Relaxed structures: MoSeTe

A uniaxial stress strained MoSeTe along [1-100]. Positive strain is tensile. The atoms and the rest of the lattice relaxed, so that the only stress is the imposed one.

MoSeTe (P-6m2), +0.75% uniaxial strain along [1-100], relaxed in PBE+D3(BJ) (GPAW):
{"group": "Amm2", "cell": {"a": 13.161, "b": 3.373, "c": 5.895}, "sites": [["Mo", "2a", 0, 0, 0.0001], ["Mo", "2b", 0.5, 0, 0.6665], ["Se", "4c", 0.3756, 0, 0.9992], ["Te", "4c", 0.1408, 0, 0.6675]]}

MoSeTe (P-6m2), +1.5% uniaxial strain along [1-100], relaxed in PBE+D3(BJ) (GPAW):
{"group": "Amm2", "cell": {"a": 13.143, "b": 3.368, "c": 5.938}, "sites": [["Mo", "2a", 0, 0, 0.0001], ["Mo", "2b", 0.5, 0, 0.6663], ["Se", "4c", 0.3757, 0, 0.9985], ["Te", "4c", 0.1407, 0, 0.6683]]}

MoSeTe (P-6m2), +2.25% uniaxial strain along [1-100], relaxed in PBE+D3(BJ) (GPAW):
{"group": "Amm2", "cell": {"a": 13.126, "b": 3.364, "c": 5.982}, "sites": [["Mo", "2a", 0, 0, 0.0002], ["Mo", "2b", 0.5, 0, 0.6662], ["Se", "4c", 0.3758, 0, 0.9979], ["Te", "4c", 0.1405, 0, 0.669]]}

MoSeTe (P-6m2), +2.25% uniaxial strain along [1-100], other dimensions held, relaxed in PBE+D3(BJ) (GPAW):
{"group": "Amm2", "cell": {"a": 13.178, "b": 3.378, "c": 5.982}, "sites": [["Mo", "2a", 0, 0, 0.0002], ["Mo", "2b", 0.5, 0, 0.6662], ["Se", "4c", 0.3764, 0, 0.9981], ["Te", "4c", 0.1399, 0, 0.6687]]}
